Relaxed structures: PbSi5C6

Biaxial strain was applied to PbSi5C6 in the (0001) plane. Positive strain is tensile. Indices refer to the conventional cell of the ordered crystal (P3m1). The atoms and the rest of the lattice relaxed, so that the only stress is the imposed one.

PbSi5C6 (P3m1), -1.2% biaxial strain in the (0001) plane, relaxed in PBE (ABINIT):
{"group": "P3m1", "cell": {"a": 3.157, "c": 15.927}, "sites": [["C", "1a", 0, 0, 0.0548], ["C", "1a", 0, 0, 0.6856], ["C", "1b", "1/3", "2/3", 0.3711], ["C", "1b", "1/3", "2/3", 0.9001], ["C", "1c", "2/3", "1/3", 0.213], ["C", "1c", "2/3", "1/3", 0.5301], ["Pb", "1a", 0, 0, 0.8306], ["Si", "1a", 0, 0, 0.1736], ["Si", "1b", "1/3", "2/3", 0.0156], ["Si", "1b", "1/3", "2/3", 0.4904], ["Si", "1c", "2/3", "1/3", 0.3319], ["Si", "1c", "2/3", "1/3", 0.6493]]}

PbSi5C6 (P3m1), -2.4% biaxial strain in the (0001) plane, relaxed in PBE (ABINIT):
{"group": "P3m1", "cell": {"a": 3.118, "c": 15.982}, "sites": [["C", "1a", 0, 0, 0.0554], ["C", "1a", 0, 0, 0.6854], ["C", "1b", "1/3", "2/3", 0.3713], ["C", "1b", "1/3", "2/3", 0.9009], ["C", "1c", "2/3", "1/3", 0.2134], ["C", "1c", "2/3", "1/3", 0.53], ["Pb", "1a", 0, 0, 0.8297], ["Si", "1a", 0, 0, 0.1738], ["Si", "1b", "1/3", "2/3", 0.0159], ["Si", "1b", "1/3", "2/3", 0.4901], ["Si", "1c", "2/3", "1/3", 0.3317], ["Si", "1c", "2/3", "1/3", 0.6486]]}

PbSi5C6 (P3m1), -3.6% biaxial strain in the (0001) plane, relaxed in PBE (ABINIT):
{"group": "P3m1", "cell": {"a": 3.08, "c": 16.039}, "sites": [["C", "1a", 0, 0, 0.056], ["C", "1a", 0, 0, 0.6853], ["C", "1b", "1/3", "2/3", 0.3716], ["C", "1b", "1/3", "2/3", 0.9016], ["C", "1c", "2/3", "1/3", 0.2138], ["C", "1c", "2/3", "1/3", 0.53], ["Pb", "1a", 0, 0, 0.8288], ["Si", "1a", 0, 0, 0.1738], ["Si", "1b", "1/3", "2/3", 0.0161], ["Si", "1b", "1/3", "2/3", 0.4897], ["Si", "1c", "2/3", "1/3", 0.3316], ["Si", "1c", "2/3", "1/3", 0.648]]}

PbSi5C6 (P3m1), -3.6% biaxial strain in the (0001) plane, other dimensions held, relaxed in PBE (ABINIT):
{"group": "P3m1", "cell": {"a": 3.08, "c": 15.884}, "sites": [["C", "1a", 0, 0, 0.0556], ["C", "1a", 0, 0, 0.6856], ["C", "1b", "1/3", "2/3", 0.3715], ["C", "1b", "1/3", "2/3", 0.9012], ["C", "1c", "2/3", "1/3", 0.2136], ["C", "1c", "2/3", "1/3", 0.5301], ["Pb", "1a", 0, 0, 0.8288], ["Si", "1a", 0, 0, 0.1738], ["Si", "1b", "1/3", "2/3", 0.016], ["Si", "1b", "1/3", "2/3", 0.4899], ["Si", "1c", "2/3", "1/3", 0.3317], ["Si", "1c", "2/3", "1/3", 0.6484]]}
